Relaxed structures: PbSnS2

In PbSnS2, every S atom was replaced by Se or Te. Each began in the structure of PbSnS2, and the atoms and the lattice relaxed within its symmetry.

PbSnS2 (P21/m), relaxed in r2SCAN+rVV10 (VASP):
{"group": "P2_1/m", "cell": {"a": 6.262, "b": 4.126, "c": 8.333, "beta": 111.85}, "sites": [["Pb", "2e", 0.2299, 0.75, 0.2837], ["S", "2e", 0.2967, 0.25, 0.0665], ["S", "2e", 0.2995, 0.25, 0.5768], ["Sn", "2e", 0.2653, 0.75, 0.7854]]}

PbSnS2 (P21/m), relaxed in rev-vdW-DF2 (Quantum ESPRESSO):
{"group": "P2_1/m", "cell": {"a": 6.25, "b": 4.174, "c": 8.275, "beta": 111.36}, "sites": [["Pb", "2e", 0.2368, 0.75, 0.2955], ["S", "2e", 0.2916, 0.25, 0.0647], ["S", "2e", 0.2931, 0.25, 0.5749], ["Sn", "2e", 0.2649, 0.75, 0.7969]]}

PbSnSe2 (P21/m), relaxed in r2SCAN+rVV10 (VASP):
{"group": "P2_1/m", "cell": {"a": 6.256, "b": 4.31, "c": 8.597, "beta": 107.74}, "sites": [["Pb", "2e", 0.2359, 0.75, 0.3328], ["Se", "2e", 0.2851, 0.25, 0.0704], ["Se", "2e", 0.286, 0.25, 0.5826], ["Sn", "2e", 0.2644, 0.75, 0.8323]]}

PbSnSe2 (P21/m), relaxed in rev-vdW-DF2 (Quantum ESPRESSO):
{"group": "P2_1/m", "cell": {"a": 6.216, "b": 4.348, "c": 8.605, "beta": 105.83}, "sites": [["Pb", "2e", 0.2387, 0.75, 0.3384], ["Se", "2e", 0.2777, 0.25, 0.0741], ["Se", "2e", 0.2789, 0.25, 0.5846], ["Sn", "2e", 0.2652, 0.75, 0.8385]]}

PbSnTe2 (P21/m), relaxed in r2SCAN+rVV10 (VASP):
{"group": "P2_1/m", "cell": {"a": 6.43, "b": 4.533, "c": 9.084, "beta": 90.02}, "sites": [["Pb", "2e", 0.2499, 0.75, 0.6243], ["Sn", "2e", 0.2494, 0.75, 0.1227], ["Te", "2e", 0.2499, 0.25, 0.8804], ["Te", "2e", 0.2499, 0.25, 0.3686]]}

PbSnSe2 (P21/m), held on the lattice of PbSnS2, relaxed in r2SCAN+rVV10 (VASP):
{"group": "P2_1/m", "cell": {"a": 6.26, "b": 4.128, "c": 8.326, "beta": 111.8}, "sites": [["Pb", "2e", 0.2203, 0.75, 0.2948], ["Se", "2e", 0.2856, 0.25, 0.0614], ["Se", "2e", 0.2898, 0.25, 0.5733], ["Sn", "2e", 0.2538, 0.75, 0.7971]]}

PbSnSe2 (P21/m), held on the lattice of PbSnS2, relaxed in rev-vdW-DF2 (Quantum ESPRESSO):
{"group": "P2_1/m", "cell": {"a": 6.25, "b": 4.174, "c": 8.275, "beta": 111.34}, "sites": [["Pb", "2e", 0.2226, 0.75, 0.2987], ["Se", "2e", 0.2799, 0.25, 0.0613], ["Se", "2e", 0.285, 0.25, 0.5722], ["Sn", "2e", 0.2534, 0.75, 0.8011]]}
